Relaxed structures: InGaAl2P2Sb2

Biaxial strain was applied to InGaAl2P2Sb2 in the (001) plane. Positive strain is tensile. Indices refer to the conventional cell of the ordered crystal (P2). The atoms and the rest of the lattice relaxed, so that the only stress is the imposed one.

InGaAl2P2Sb2 (P2), -1.2% biaxial strain in the (001) plane, relaxed in HSE06:
{"group": "P2", "cell": {"a": 5.818, "b": 5.864, "c": 5.977, "beta": 90.38}, "sites": [["Al", "1a", 0, 0.2808, 0], ["Al", "1b", 0, 0.7187, 0.5], ["Ga", "1d", 0.5, 0.2708, 0.5], ["In", "1c", 0.5, 0.7263, 0], ["P", "2e", 0.2414, 0.4916, 0.2602], ["Sb", "2e", 0.2375, 0.01, 0.7418]]}

InGaAl2P2Sb2 (P2), -1.2% biaxial strain in the (001) plane, relaxed in PBEsol:
{"group": "P2", "cell": {"a": 5.794, "b": 5.848, "c": 5.966, "beta": 90.39}, "sites": [["Al", "1a", 0, 0.2829, 0], ["Al", "1b", 0, 0.7169, 0.5], ["Ga", "1d", 0.5, 0.2701, 0.5], ["In", "1c", 0.5, 0.7268, 0], ["P", "2e", 0.2431, 0.4911, 0.2607], ["Sb", "2e", 0.2363, 0.0105, 0.7415]]}

InGaAl2P2Sb2 (P2), -1.2% biaxial strain in the (001) plane, relaxed in r2SCAN:
{"group": "P2", "cell": {"a": 5.819, "b": 5.868, "c": 5.981, "beta": 90.4}, "sites": [["Al", "1a", 0, 0.281, 0], ["Al", "1b", 0, 0.7185, 0.5], ["Ga", "1d", 0.5, 0.2707, 0.5], ["In", "1c", 0.5, 0.7262, 0], ["P", "2e", 0.2414, 0.4913, 0.2607], ["Sb", "2e", 0.2375, 0.0104, 0.7415]]}

InGaAl2P2Sb2 (P2), +1.2% biaxial strain in the (001) plane, relaxed in HSE06:
{"group": "P2", "cell": {"a": 5.843, "b": 6.006, "c": 5.96, "beta": 90.35}, "sites": [["Al", "1a", 0, 0.7202, 0], ["Al", "1c", 0.5, 0.2804, 0], ["Ga", "1d", 0.5, 0.7295, 0.5], ["In", "1b", 0, 0.2731, 0.5], ["P", "2e", 0.26, 0.5081, 0.2414], ["Sb", "2e", 0.2582, 0.9903, 0.7617]]}

InGaAl2P2Sb2 (P2), +1.2% biaxial strain in the (001) plane, relaxed in PBEsol:
{"group": "P2", "cell": {"a": 5.823, "b": 5.99, "c": 5.935, "beta": 90.37}, "sites": [["Al", "1a", 0, 0.7186, 0], ["Al", "1c", 0.5, 0.282, 0], ["Ga", "1d", 0.5, 0.7299, 0.5], ["In", "1b", 0, 0.2727, 0.5], ["P", "2e", 0.2605, 0.5085, 0.2429], ["Sb", "2e", 0.2587, 0.9899, 0.7626]]}

InGaAl2P2Sb2 (P2), +1.2% biaxial strain in the (001) plane, relaxed in r2SCAN:
{"group": "P2", "cell": {"a": 5.846, "b": 6.011, "c": 5.96, "beta": 90.37}, "sites": [["Al", "1a", 0, 0.7199, 0], ["Al", "1c", 0.5, 0.2805, 0], ["Ga", "1d", 0.5, 0.7296, 0.5], ["In", "1b", 0, 0.2733, 0.5], ["P", "2e", 0.2605, 0.5084, 0.2414], ["Sb", "2e", 0.2585, 0.9899, 0.7617]]}

InGaAl2P2Sb2 (P2), +2.4% biaxial strain in the (001) plane, relaxed in HSE06:
{"group": "P2", "cell": {"a": 5.774, "b": 6.077, "c": 6.03, "beta": 90.34}, "sites": [["Al", "1a", 0, 0.7206, 0], ["Al", "1c", 0.5, 0.28, 0], ["Ga", "1d", 0.5, 0.7298, 0.5], ["In", "1b", 0, 0.2728, 0.5], ["P", "2e", 0.2599, 0.508, 0.2414], ["Sb", "2e", 0.2582, 0.9904, 0.7615]]}

InGaAl2P2Sb2 (P2), +2.4% biaxial strain in the (001) plane, relaxed in PBEsol:
{"group": "P2", "cell": {"a": 5.749, "b": 6.061, "c": 6.005, "beta": 90.35}, "sites": [["Al", "1a", 0, 0.7191, 0], ["Al", "1c", 0.5, 0.2815, 0], ["Ga", "1d", 0.5, 0.73, 0.5], ["In", "1b", 0, 0.2724, 0.5], ["P", "2e", 0.2605, 0.5084, 0.2429], ["Sb", "2e", 0.2588, 0.9901, 0.7622]]}

InGaAl2P2Sb2 (P2), +2.4% biaxial strain in the (001) plane, relaxed in r2SCAN:
{"group": "P2", "cell": {"a": 5.776, "b": 6.082, "c": 6.031, "beta": 90.35}, "sites": [["Al", "1a", 0, 0.7203, 0], ["Al", "1c", 0.5, 0.2802, 0], ["Ga", "1d", 0.5, 0.7299, 0.5], ["In", "1b", 0, 0.273, 0.5], ["P", "2e", 0.2604, 0.5083, 0.2413], ["Sb", "2e", 0.2585, 0.9901, 0.7615]]}

InGaAl2P2Sb2 (P2), +2.4% biaxial strain in the (001) plane, other dimensions held, relaxed in HSE06:
{"group": "P2", "cell": {"a": 5.91, "b": 6.077, "c": 6.03, "beta": 90.37}, "sites": [["Al", "1a", 0, 0.721, 0], ["Al", "1c", 0.5, 0.28, 0], ["Ga", "1d", 0.5, 0.73, 0.5], ["In", "1b", 0, 0.2725, 0.5], ["P", "2e", 0.2596, 0.5078, 0.2411], ["Sb", "2e", 0.2581, 0.9905, 0.7614]]}

InGaAl2P2Sb2 (P2), +2.4% biaxial strain in the (001) plane, other dimensions held, relaxed in PBEsol:
{"group": "P2", "cell": {"a": 5.895, "b": 6.061, "c": 6.005, "beta": 90.39}, "sites": [["Al", "1a", 0, 0.7196, 0], ["Al", "1c", 0.5, 0.2815, 0], ["Ga", "1d", 0.5, 0.7301, 0.5], ["In", "1b", 0, 0.2722, 0.5], ["P", "2e", 0.26, 0.5082, 0.2424], ["Sb", "2e", 0.2586, 0.9901, 0.762]]}

InGaAl2P2Sb2 (P2), +2.4% biaxial strain in the (001) plane, other dimensions held, relaxed in r2SCAN:
{"group": "P2", "cell": {"a": 5.914, "b": 6.082, "c": 6.031, "beta": 90.39}, "sites": [["Al", "1a", 0, 0.7207, 0], ["Al", "1c", 0.5, 0.2802, 0], ["Ga", "1d", 0.5, 0.7301, 0.5], ["In", "1b", 0, 0.2726, 0.5], ["P", "2e", 0.26, 0.5081, 0.241], ["Sb", "2e", 0.2584, 0.9901, 0.7614]]}
